Crystal record: In5C3P (P63mc)

In5C3P was built from Al5C3N (P63mc) by replacing Al by In, then replacing N by P.

Method
r2SCAN: meta-GGA DFT (VASP), gave the structure
PBEsol: plane-wave DFT (VASP), relaxed for itself
SevenNet-0: machine-learned potential, relaxed for itself

Computing times, on virtual CPUs of a shared Intel Xeon server
Method | k-points | One run
r2SCAN (VASP) | 9×9×1 | 3 min on 8 CPUs
PBEsol (VASP) | 9×9×1 | 2.1 min on 4 CPUs
revTPSS (VASP) | 9×9×1 | 24 min on 4 CPUs
HSE06 (VASP) | 8×8×1 | 32 min on 16 CPUs
SevenNet-0 | n/a | under 1 s on 1 CPU
One run is the wall time to compute the 18-atom cell from scratch, at fixed geometry with those k-points, plus any analysis of its bands, orbitals and charges, which differs between methods. HSE06 (VASP) takes its exact exchange from every second k-point along each axis.

The formation energy's elemental references include diamond-cubic C and orthorhombic P. Optical values are for the mean permittivity over polarisations, from direct transitions, broadened by 0.1 eV or more, and lack excitons, local fields and phonons. They have a k-mesh of their own (12×12×2), which can leave them a few per cent off. In tests on known crystals, the index and extinction at 193 nm were typically 0.1 off, and at times 0.6. The density of states is a broadened average over interpolated bands, and can be 20% or more from the value at the Fermi level itself.

Structure
The crystal is hexagonal (P63mc). Its primitive cell in extended XYZ format, in Å:
18
Lattice="1.9122 0 3.312 -3.8244 0 0 0 -26.6146 0" pbc="T T T"
C 0 -2.393 0
C 0 -15.7 0
C 0 -9.361 0
C 0 -22.668 0
C -1.912 -26.054 1.104
C 0 -12.746 2.208
P -1.912 -5.777 1.104
P 0 -19.085 2.208
In 0 -26.414 0
In 0 -13.107 0
In 0 -4.647 0
In 0 -17.954 0
In -1.912 -2.12 1.104
In 0 -15.427 2.208
In -1.912 -8.281 1.104
In 0 -21.588 2.208
In -1.912 -23.859 1.104
In 0 -10.552 2.208

Properties
Property | r2SCAN | PBEsol | SevenNet-0
Formation energy (eV/atom) | 0.637 | 0.771 | 0.738
Volume per atom (Å³) | 18.73 | 18.44 | 18.55
Reflectance at 589 nm (%) | 39.0 | 40.3 | n/a
Refractive index at 589 nm | 3.92 | 4.01 | n/a
Extinction coefficient at 193 nm | 2.28 | 2.35 | n/a
Density of states within 0.4 eV of E_F (states/eV per atom) | 0.07 | 0.10 | n/a

It has no band gap in r2SCAN. It has none in HSE06 either.

Stability
At 0 K, SevenNet-0 finds a vibration that is very soft or unstable. In r2SCAN it is unstable against its elements.